Relaxed structures: CuZn3

In CuZn3, every Cu atom was replaced by Sc or Zr. Each began in the structure of CuZn3, and the atoms and the lattice relaxed within its symmetry.

CuZn3 (P63/mmc), relaxed in PBE (VASP):
{"group": "P6_3/mmc", "cell": {"a": 5.466, "c": 4.278}, "sites": [["Cu", "2d", "1/3", "2/3", 0.75], ["Zn", "6h", 0.1696, 0.3392, 0.25]]}

ScZn3 (P63/mmc), relaxed in PBE (VASP):
{"group": "P6_3/mmc", "cell": {"a": 5.912, "c": 4.398}, "sites": [["Sc", "2d", "1/3", "2/3", 0.75], ["Zn", "6h", 0.1592, 0.3184, 0.25]]}

ZrZn3 (P63/mmc), relaxed in PBE (VASP):
{"group": "P6_3/mmc", "cell": {"a": 5.899, "c": 4.379}, "sites": [["Zn", "6h", 0.1579, 0.3159, 0.25], ["Zr", "2d", "1/3", "2/3", 0.75]]}
